Relaxed structures: BaMgBi2

In BaMgBi2, a fraction x of the Ba atoms was replaced by Ca. Every composition used one cell of 16 atoms with 4 of these sites, and the atoms and the lattice relaxed.

BaMgBi2 (P4/nmm), relaxed in r2SCAN (VASP):
{"group": "P4/nmm", "origin": 2, "cell": {"a": 4.686, "c": 12.622}, "sites": [["Ba", "2c", 0.25, 0.25, 0.7248], ["Bi", "2b", 0.25, 0.75, 0.5], ["Bi", "2c", 0.25, 0.25, 0.1432], ["Mg", "2a", 0.25, 0.75, 0]]}

BaMgBi2 (P4/nmm), relaxed in PBEsol (Quantum ESPRESSO):
{"group": "P4/nmm", "origin": 2, "cell": {"a": 4.655, "c": 12.324}, "sites": [["Ba", "2c", 0.25, 0.25, 0.7278], ["Bi", "2b", 0.25, 0.75, 0.5], ["Bi", "2c", 0.25, 0.25, 0.1493], ["Mg", "2a", 0.25, 0.75, 0]]}

BaMgBi2 (P4/nmm), relaxed in optPBE-vdW (VASP):
{"group": "P4/nmm", "origin": 2, "cell": {"a": 4.731, "c": 12.58}, "sites": [["Ba", "2c", 0.25, 0.25, 0.7261], ["Bi", "2b", 0.25, 0.75, 0.5], ["Bi", "2c", 0.25, 0.25, 0.146], ["Mg", "2a", 0.25, 0.75, 0]]}

Ba3CaMg4Bi8 (I4mm), relaxed in PBEsol (Quantum ESPRESSO):
{"group": "I4mm", "cell": {"a": 6.543, "c": 24.118}, "sites": [["Ba", "2a", 0, 0, 0.384], ["Ba", "4b", 0, 0.5, 0.1127], ["Bi", "2a", 0, 0, 0.1752], ["Bi", "2a", 0, 0, 0.6753], ["Bi", "4b", 0, 0.5, 0.3298], ["Bi", "8c", 0.2436, 0.2436, 0.9957], ["Ca", "2a", 0, 0, 0.8897], ["Mg", "8c", 0.25, 0.25, 0.7521]]}

Ba3CaMg4Bi8 (I4mm), relaxed in optPBE-vdW (VASP):
{"group": "I4mm", "cell": {"a": 6.648, "c": 24.665}, "sites": [["Ba", "2a", 0, 0, 0.3846], ["Ba", "4b", 0, 0.5, 0.112], ["Bi", "2a", 0, 0, 0.1767], ["Bi", "2a", 0, 0, 0.677], ["Bi", "4b", 0, 0.5, 0.3275], ["Bi", "8c", 0.2436, 0.2436, 0.9959], ["Ca", "2a", 0, 0, 0.8916], ["Mg", "8c", 0.2499, 0.2499, 0.7519]]}

BaCaMg2Bi4 (Imma), relaxed in PBEsol (Quantum ESPRESSO):
{"group": "Imma", "cell": {"a": 6.496, "b": 6.51, "c": 23.687}, "sites": [["Ba", "4e", 0, 0.25, 0.1346], ["Bi", "4e", 0, 0.25, 0.4206], ["Bi", "4e", 0, 0.25, 0.9201], ["Bi", "8g", 0.25, 0.0039, 0.75], ["Ca", "4e", 0, 0.25, 0.6419], ["Mg", "8f", 0.2499, 0, 0]]}

BaCaMg2Bi4 (Imma), relaxed in optPBE-vdW (VASP):
{"group": "Imma", "cell": {"a": 6.592, "b": 6.616, "c": 24.195}, "sites": [["Ba", "4e", 0, 0.25, 0.6146], ["Bi", "4e", 0, 0.25, 0.3276], ["Bi", "4e", 0, 0.25, 0.8278], ["Bi", "8f", 0.2418, 0, 0], ["Ca", "4e", 0, 0.25, 0.1072], ["Mg", "8g", 0.25, 0.0001, 0.25]]}

BaCa3Mg4Bi8 (I4mm), relaxed in PBEsol (Quantum ESPRESSO):
{"group": "I4mm", "cell": {"a": 6.448, "c": 23.101}, "sites": [["Ba", "2a", 0, 0, 0.1139], ["Bi", "2a", 0, 0, 0.337], ["Bi", "2a", 0, 0, 0.8367], ["Bi", "4b", 0, 0.5, 0.1705], ["Bi", "8c", 0.2483, 0.2483, 0.4948], ["Ca", "2a", 0, 0, 0.607], ["Ca", "4b", 0, 0.5, 0.3869], ["Mg", "8c", 0.2499, 0.2499, 0.2529]]}

BaCa3Mg4Bi8 (I4mm), relaxed in optPBE-vdW (VASP):
{"group": "I4mm", "cell": {"a": 6.546, "c": 23.674}, "sites": [["Ba", "2a", 0, 0, 0.1134], ["Bi", "2a", 0, 0, 0.3342], ["Bi", "2a", 0, 0, 0.8339], ["Bi", "4b", 0, 0.5, 0.1726], ["Bi", "8c", 0.2484, 0.2484, 0.4952], ["Ca", "2a", 0, 0, 0.6052], ["Ca", "4b", 0, 0.5, 0.3884], ["Mg", "8c", 0.25, 0.25, 0.2527]]}

CaMgBi2 (P4/nmm), relaxed in r2SCAN (VASP):
{"group": "P4/nmm", "origin": 2, "cell": {"a": 4.553, "c": 11.575}, "sites": [["Bi", "2b", 0.25, 0.75, 0.5], ["Bi", "2c", 0.25, 0.25, 0.1645], ["Ca", "2c", 0.25, 0.25, 0.719], ["Mg", "2a", 0.25, 0.75, 0]]}

CaMgBi2 (P4/nmm), relaxed in PBEsol (Quantum ESPRESSO):
{"group": "P4/nmm", "origin": 2, "cell": {"a": 4.522, "c": 11.24}, "sites": [["Bi", "2b", 0.25, 0.75, 0.5], ["Bi", "2c", 0.25, 0.25, 0.1742], ["Ca", "2c", 0.25, 0.25, 0.7239], ["Mg", "2a", 0.25, 0.75, 0]]}

CaMgBi2 (P4/nmm), relaxed in optPBE-vdW (VASP):
{"group": "P4/nmm", "origin": 2, "cell": {"a": 4.588, "c": 11.54}, "sites": [["Bi", "2b", 0.25, 0.75, 0.5], ["Bi", "2c", 0.25, 0.25, 0.1685], ["Ca", "2c", 0.25, 0.25, 0.7207], ["Mg", "2a", 0.25, 0.75, 0]]}
